Relaxed structures: Li2In2SeS3

The amount of Sn in Li2In2SeS3 was varied, by putting it in place of one In atom in cells of 32 and 16 atoms. In each cell the atoms and the lattice relaxed.

Sn substituting for In in Li2In2SeS3 (C2), 12.5% Sn, relaxed in r2SCAN:
32
Lattice="5.8221 -5.7423 0.0064 5.814 5.7341 0.0117 0.0137 5.7434 11.4329" pbc="T T T"
Li 11.568 0.04 0.023
In 2.934 2.826 0.01
In 8.749 2.826 0.035
Li 5.746 0.046 0.14
S 1.419 1.408 1.373
S 4.414 4.277 1.38
S 4.343 -1.448 1.466
S 7.303 1.396 1.465
Li 5.906 -2.836 2.769
In 8.774 -0.08 2.831
In 2.835 -0.016 2.829
Li 5.895 2.914 2.781
S 7.391 -1.572 4.243
Se 10.196 1.505 4.295
Se 4.268 1.59 4.255
S 7.266 4.26 4.296
Sn 5.852 -0.055 5.691
In 5.847 5.7 5.734
Li 8.656 2.91 5.788
Li 2.843 2.919 5.86
S 7.298 1.462 7.196
S 10.146 4.226 7.203
S 4.379 4.299 7.164
S 7.266 7.14 7.179
Li 2.992 5.796 8.515
Li 8.8 5.786 8.533
In 5.817 2.875 8.604
In 5.781 8.528 8.605
S 4.374 1.416 10
Se 1.47 4.363 9.988
Se 7.284 4.416 10.061
S 4.371 7.093 10.051

Sn substituting for In in Li2In2SeS3 (C2), 12.5% Sn, relaxed in PBEsol:
32
Lattice="5.7935 -5.6839 0.0094 5.7865 5.6768 0.0137 0.0192 5.6846 11.3709" pbc="T T T"
Li 11.505 0.042 0.032
In 8.704 2.798 0.038
Li 5.712 0.048 0.15
S 1.399 1.392 1.361
S 4.409 4.227 1.373
S 4.331 -1.435 1.467
S 7.261 1.373 1.463
Li 5.89 -2.8 2.75
In 8.743 -0.083 2.826
In 2.818 -0.012 2.82
Li 5.87 2.88 2.762
S 7.372 -1.584 4.232
Se 4.227 1.614 4.238
Se 10.152 1.516 4.274
S 7.231 4.196 4.274
Sn 5.819 -0.05 5.637
In 5.821 5.643 5.7
Li 8.611 2.881 5.766
Li 2.822 2.894 5.867
S 4.354 4.257 7.13
S 7.266 1.437 7.152
S 10.102 4.181 7.156
S 7.245 7.056 7.151
Li 2.985 5.743 8.458
Li 8.775 5.723 8.479
In 5.796 2.846 8.565
In 5.761 8.441 8.565
S 4.355 1.385 9.947
Se 1.47 4.341 9.934
Se 7.257 4.397 10.008
S 4.354 7.001 9.997
In 2.937 8.483 11.376

Sn substituting for In in Li2In2SeS3 (C2), 25% Sn, relaxed in r2SCAN:
16
Lattice="2.9069 2.8541 -5.7552 -2.9103 -2.8734 -5.7666 -5.8296 5.7401 0.008" pbc="T T T"
Li -0.081 0.028 -11.473
Li -5.752 2.906 -8.721
In -2.925 5.611 -8.645
Se -1.531 1.598 -7.187
S -4.288 4.134 -7.207
Sn -5.799 5.675 -5.748
Li -2.982 2.909 -5.621
S -4.357 1.391 -4.345
S 1.468 1.481 -4.261
S -7.324 4.204 -4.265
S -1.469 4.301 -4.344
Li -2.842 0.043 -2.954
In -0.045 2.891 -2.878
S -1.454 1.412 -1.459
Se -4.389 4.365 -1.464
In -2.89 2.837 -0.016

Sn substituting for In in Li2In2SeS3 (C2), 25% Sn, relaxed in PBEsol:
16
Lattice="2.8887 2.8248 -5.7293 -2.9021 -2.8369 -5.7423 -5.8001 5.671 -0.0006" pbc="T T T"
Li -0.096 0.034 -11.419
Li -5.722 2.887 -8.698
In -2.91 5.545 -8.606
Se -1.547 1.623 -7.157
S -4.267 4.067 -7.171
Sn -5.786 5.616 -5.747
Li -2.984 2.882 -5.572
S -4.327 1.361 -4.326
S -7.293 4.145 -4.26
S -1.473 4.254 -4.329
S 1.463 1.46 -4.246
Li -2.823 0.034 -2.953
In -0.046 2.862 -2.864
S -1.446 1.372 -1.46
Se -4.363 4.34 -1.468
In -2.876 2.802 -0.03
